Relaxed structures: Ge3Si3N8

In Ge3Si3N8, one N atom in 16 (site 6 of 8) was replaced by C, O or Se. All runs used one cell of 28 atoms, in which the atoms and the lattice relaxed.

Ge3Si3N8 (Pm), relaxed in PBE (GPAW):
{"group": "Pm", "cell": {"a": 7.895, "b": 3.026, "c": 7.923, "beta": 119.68}, "sites": [["Ge", "1a", 0.5907, 0, 0.8217], ["Ge", "1b", 0.4022, 0.5, 0.1719], ["Ge", "1b", 0.8329, 0.5, 0.2372], ["N", "1a", 0.3159, 0, 0.0164], ["N", "1a", 0.3216, 0, 0.6606], ["N", "1a", 0.7087, 0, 0.6666], ["N", "1a", 0.9836, 0, 0.3007], ["N", "1b", 0.0295, 0.5, 0.6962], ["N", "1b", 0.3039, 0.5, 0.3447], ["N", "1b", 0.6635, 0.5, 0.9719], ["N", "1b", 0.6705, 0.5, 0.3431], ["Si", "1a", 0.1682, 0, 0.7619], ["Si", "1a", 0.236, 0, 0.4114], ["Si", "1b", 0.7729, 0.5, 0.5956]]}

C substituting for N (site 6 of 8) in Ge3Si3N8 (Pm), 1 in 16, spin-polarized, relaxed in PBE (GPAW):
28
Lattice="0 -6.0818 0 7.9395 0 -0.0337 3.9404 3.0409 6.8705" pbc="T T T"
N 5.515 -3.041 0.09
N 5.496 0 0.09
Ge 5.418 -4.557 1.16
Ge 5.418 -1.525 1.16
Ge 2.277 -4.544 1.613
Ge 2.277 -1.538 1.613
N 1.312 -3.041 2.028
C 1.324 0 2.096
N 3.98 -4.538 2.347
N 3.98 -1.544 2.347
N 6.864 -4.554 2.356
N 6.864 -1.528 2.356
Si 7.703 -3.041 2.778
Si 7.631 0 2.842
Si 4.147 -1.525 4.087
Si 4.147 1.525 4.087
N 7.997 -3.041 4.5
N 7.977 0 4.542
N 4.926 -3.041 4.597
N 4.93 0 4.57
N 10.444 -1.519 4.743
N 10.444 1.519 4.743
Si 9.604 -3.041 5.203
Si 9.603 0 5.208
Ge 6.503 -3.041 5.619
Ge 6.476 0 5.637
N 6.53 -1.521 6.652
N 6.53 1.521 6.652

O substituting for N (site 6 of 8) in Ge3Si3N8 (Pm), 1 in 16, relaxed in PBE (GPAW):
28
Lattice="0 -6.0629 0 7.9564 0 -0.0249 3.9566 3.0314 6.9071" pbc="T T T"
N 5.525 -3.031 0.089
N 5.515 0 0.095
Ge 5.44 -4.541 1.17
Ge 5.44 -1.522 1.17
Ge 2.301 -4.551 1.618
Ge 2.301 -1.512 1.618
N 1.336 -3.031 2.049
O 9.146 0 2.127
N 4.003 -4.519 2.367
N 6.899 -4.54 2.366
N 4.003 -1.544 2.367
N 6.899 -1.523 2.366
Si 7.738 -3.031 2.81
Si 7.612 0 2.883
Si 4.164 -1.522 4.112
Si 4.164 1.522 4.112
N 8.026 -3.031 4.532
N 4.949 -3.031 4.622
N 4.95 0 4.577
N 8.015 0 4.558
N 10.478 -1.514 4.776
N 10.478 1.514 4.776
Si 9.637 -3.031 5.239
Si 9.637 0 5.242
Ge 6.524 -3.031 5.651
Ge 6.495 0 5.658
N 6.53 -1.518 6.689
N 6.53 1.518 6.689

Se substituting for N (site 6 of 8) in Ge3Si3N8 (Pm), 1 in 16, spin-polarized, relaxed in PBE (GPAW) (doubtful):
28
Lattice="0 -6.0475 0 8.0864 0 -0.1495 3.9089 3.0237 6.741" pbc="T T T"
N 5.642 -3.024 0.037
N 5.573 0 0.076
Se 8.507 0 0.609
Ge 5.389 -4.512 1.113
Ge 5.389 -1.536 1.113
Ge 2.272 -4.567 1.564
Ge 2.272 -1.481 1.564
N 1.25 -3.024 1.957
N 3.983 -4.494 2.342
N 3.983 -1.553 2.342
N 6.794 -4.475 2.401
N 6.794 -1.572 2.401
Si 7.782 -3.024 2.67
Si 7.542 0 2.683
Si 4.221 -1.52 4.075
Si 4.221 1.52 4.075
N 8.2 0 4.278
N 8.181 -3.024 4.358
N 5.026 -3.024 4.578
N 10.653 -1.515 4.62
N 5.027 0 4.554
N 10.653 1.515 4.62
Si 9.792 0 5.037
Si 9.778 -3.024 5.067
Ge 6.698 -3.024 5.489
Ge 6.694 0 5.469
N 6.853 -1.489 6.519
N 6.853 1.489 6.519
